Relaxed structures: Bi2O2Se

Films of Bi2O2Se with (101) faces were cut to different thicknesses. Each has the bulk's composition, and bare surfaces. The in-plane lattice was held at the bulk's, and all atoms relaxed.

Bi2O2Se (I4/mmm), relaxed in PBE (GPAW):
{"group": "I4/mmm", "cell": {"a": 3.922, "c": 12.39}, "sites": [["Bi", "4e", 0, 0, 0.3529], ["O", "4d", 0, 0.5, 0.25], ["Se", "2a", 0, 0, 0]]}
